Relaxed structures: Ca2Au3Zn4Al

One point defect at a time was put into Ca2Au3Zn4Al: Zn vacancy (site 3 of 3); Al-on-Au antisite (8-fold site); Al-on-Au antisite (5-fold site). The perfect cell has 30 atoms. Its lattice was held, and the atoms relaxed.

Ca2Au3Zn4Al (P-4m2), relaxed in r2SCAN:
{"group": "P-4m2", "cell": {"a": 4.137, "c": 11.411}, "sites": [["Al", "1b", 0.5, 0.5, 0], ["Au", "1a", 0, 0, 0], ["Au", "2g", 0, 0.5, 0.6401], ["Ca", "2g", 0, 0.5, 0.2477], ["Zn", "1c", 0.5, 0.5, 0.5], ["Zn", "1d", 0, 0, 0.5], ["Zn", "2g", 0, 0.5, 0.8619]]}

Ca2Au3Zn4Al (P-4m2), relaxed in PBEsol:
{"group": "P-4m2", "cell": {"a": 4.068, "c": 11.532}, "sites": [["Al", "1b", 0.5, 0.5, 0], ["Au", "1a", 0, 0, 0], ["Au", "2g", 0, 0.5, 0.6416], ["Ca", "2g", 0, 0.5, 0.2482], ["Zn", "1c", 0.5, 0.5, 0.5], ["Zn", "1d", 0, 0, 0.5], ["Zn", "2g", 0, 0.5, 0.8603]]}

A neutral Zn vacancy (site 3 of 3) in Ca2Au3Zn4Al (P-4m2), 30-atom cell, relaxed in r2SCAN:
29
Lattice="4.1369 -4.1369 0 -4.1369 -8.2739 0 0 0 -11.4113" pbc="T T T"
Au 0 -4.137 -11.365
Zn -2.068 -8.274 -9.892
Zn -2.076 -4.156 -9.843
Zn 2.076 -4.118 -9.843
Ca 0.004 -6.193 -8.581
Ca -0.004 -2.081 -8.581
Ca 0 -10.342 -8.535
Au -2.068 -8.274 -7.335
Au 2.057 -8.268 -7.297
Au 2.08 -4.143 -7.297
Zn -0.013 -8.222 -5.689
Zn -2.031 -6.211 -5.696
Zn 2.068 -6.205 -5.659
Zn 0 -4.137 -5.692
Zn 2.031 -2.063 -5.696
Zn 0.013 -0.052 -5.689
Au 0 -10.342 -4.147
Au 0.001 -6.175 -4.038
Au -0.001 -2.099 -4.038
Ca -2.068 -8.274 -2.841
Ca 2.011 -8.264 -2.805
Ca 2.126 -4.147 -2.805
Zn -0.146 -6.214 -1.485
Zn 0.146 -2.059 -1.485
Au -0.033 -12.294 -0.09
Al -1.746 -10.324 -0.103
Au 0.033 -8.391 -0.09
Al -2.391 -6.224 -0.103
Al 2.068 -6.205 -0.037

A neutral Zn vacancy (site 3 of 3) in Ca2Au3Zn4Al (P-4m2), 30-atom cell, relaxed in PBEsol:
29
Lattice="4.0676 -4.0676 0 -4.0681 -8.1357 0 0 0 -11.5324" pbc="T T T"
Au 0 -4.068 -11.491
Zn -2.034 -8.136 -9.969
Zn -2.042 -4.089 -9.926
Zn 2.042 -4.046 -9.926
Ca 0.006 -6.09 -8.658
Ca -0.006 -2.046 -8.658
Ca 0 -10.169 -8.635
Au -2.034 -8.136 -7.423
Au 2.018 -8.133 -7.391
Au 2.049 -4.07 -7.391
Zn -2.019 -6.107 -5.752
Zn 0 -4.068 -5.761
Zn 2.019 -2.029 -5.752
Zn -0.014 -8.101 -5.744
Zn 2.034 -6.102 -5.725
Zn 0.013 -0.034 -5.744
Au 0 -10.169 -4.129
Au -0.007 -6.073 -4.084
Au 0.007 -2.062 -4.084
Ca -2.034 -8.136 -2.864
Ca 1.978 -8.124 -2.837
Ca 2.089 -4.08 -2.837
Zn -0.121 -6.098 -1.549
Zn 0.12 -2.037 -1.549
Au -0.027 -12.115 -0.083
Al -1.756 -10.155 -0.115
Au 0.026 -8.224 -0.083
Al -2.313 -6.116 -0.115
Al 2.034 -6.102 -0.04

A neutral Al-on-Au antisite (8-fold site) in Ca2Au3Zn4Al (P-4m2), 30-atom cell, relaxed in r2SCAN:
{"group": "C222", "cell": {"a": 5.851, "b": 17.552, "c": 11.411}, "sites": [["Al", "2a", 0, 0, 0], ["Al", "2b", 0, 0.5, 0], ["Al", "4g", 0, 0.1694, 0], ["Au", "4g", 0, 0.3328, 0], ["Au", "4k", 0.25, 0.25, 0.6386], ["Au", "8l", 0.2498, 0.4167, 0.3595], ["Ca", "4k", 0.25, 0.25, 0.2489], ["Ca", "8l", 0.2485, 0.417, 0.7514], ["Zn", "2c", 0, 0.5, 0.5], ["Zn", "2d", 0, 0, 0.5], ["Zn", "4h", 0, 0.1663, 0.5], ["Zn", "4h", 0, 0.3339, 0.5], ["Zn", "4k", 0.25, 0.25, 0.8597], ["Zn", "8l", 0.2444, 0.0831, 0.1365]]}

A neutral Al-on-Au antisite (8-fold site) in Ca2Au3Zn4Al (P-4m2), 30-atom cell, relaxed in PBEsol:
{"group": "C222", "cell": {"a": 5.752, "b": 17.259, "c": 11.532}, "sites": [["Al", "2a", 0, 0, 0], ["Al", "2b", 0, 0.5, 0], ["Al", "4g", 0, 0.1707, 0], ["Au", "4g", 0, 0.3326, 0], ["Au", "4k", 0.25, 0.25, 0.6392], ["Au", "8l", 0.25, 0.0831, 0.3577], ["Ca", "4k", 0.25, 0.25, 0.2506], ["Ca", "8l", 0.2484, 0.417, 0.751], ["Zn", "2c", 0, 0.5, 0.5], ["Zn", "2d", 0, 0, 0.5], ["Zn", "4h", 0, 0.1659, 0.5], ["Zn", "4h", 0, 0.3345, 0.5], ["Zn", "4k", 0.25, 0.25, 0.857], ["Zn", "8l", 0.2442, 0.0836, 0.1382]]}

A neutral Al-on-Au antisite (5-fold site) in Ca2Au3Zn4Al (P-4m2), 30-atom cell, relaxed in r2SCAN:
30
Lattice="4.1369 -4.1369 0 -4.1369 -8.2739 0 0 0 -11.4113" pbc="T T T"
Al 2.068 -6.205 -11.404
Au 0 -4.137 -11.404
Zn -2.068 -8.274 -9.864
Zn 2.068 -8.268 -9.827
Zn 2.069 -4.143 -9.827
Ca 0 -10.342 -8.567
Ca -0.011 -6.216 -8.562
Ca 0.011 -2.058 -8.562
Au -2.068 -8.274 -7.329
Au -2.073 -4.148 -7.296
Au 2.073 -4.126 -7.296
Zn -2.06 -10.322 -5.686
Zn -4.12 -8.264 -5.685
Zn -0.017 -8.284 -5.685
Zn -2.077 -6.226 -5.686
Zn 2.068 -6.205 -5.713
Zn 0 -4.137 -5.703
Al 0 -10.342 -4.156
Au 0.011 -6.2 -4.095
Au -0.011 -2.074 -4.095
Ca -2.068 -8.274 -2.825
Ca 2.04 -4.162 -2.823
Ca -2.04 -4.112 -2.823
Zn 0 -10.342 -1.664
Zn -0.014 -6.223 -1.553
Zn 0.014 -2.051 -1.553
Au -0.012 -12.372 -0.018
Al -2.018 -10.353 -0.019
Au 0.012 -8.312 -0.018
Al -2.119 -6.195 -0.019

A neutral Al-on-Au antisite (5-fold site) in Ca2Au3Zn4Al (P-4m2), 30-atom cell, relaxed in PBEsol:
30
Lattice="4.0676 -4.0676 0 -4.0681 -8.1357 0 0 0 -11.5324" pbc="T T T"
Al 2.034 -6.102 -11.531
Au 0 -4.068 -11.531
Zn -2.034 -8.136 -9.938
Zn 2.037 -8.128 -9.913
Zn 2.031 -4.076 -9.913
Ca 0 -10.169 -8.663
Ca -0.011 -6.113 -8.65
Ca 0.01 -2.023 -8.65
Au -2.034 -8.136 -7.419
Au -2.038 -4.076 -7.39
Au 2.038 -4.06 -7.39
Zn -2.018 -10.151 -5.754
Zn -0.017 -8.154 -5.752
Zn -4.051 -8.118 -5.752
Zn -2.05 -6.12 -5.754
Zn 2.034 -6.102 -5.768
Zn 0 -4.068 -5.762
Al 0 -10.169 -4.165
Au -0.001 -6.105 -4.128
Au 0 -2.03 -4.128
Ca 2.003 -4.095 -2.854
Ca -2.004 -4.04 -2.854
Ca -2.034 -8.136 -2.847
Zn 0 -10.169 -1.687
Zn -0.013 -6.118 -1.598
Zn 0.013 -2.017 -1.598
Au -0.01 -12.173 -0.015
Al -1.992 -10.176 -0.017
Au 0.009 -8.166 -0.015
Al -2.076 -6.095 -0.017
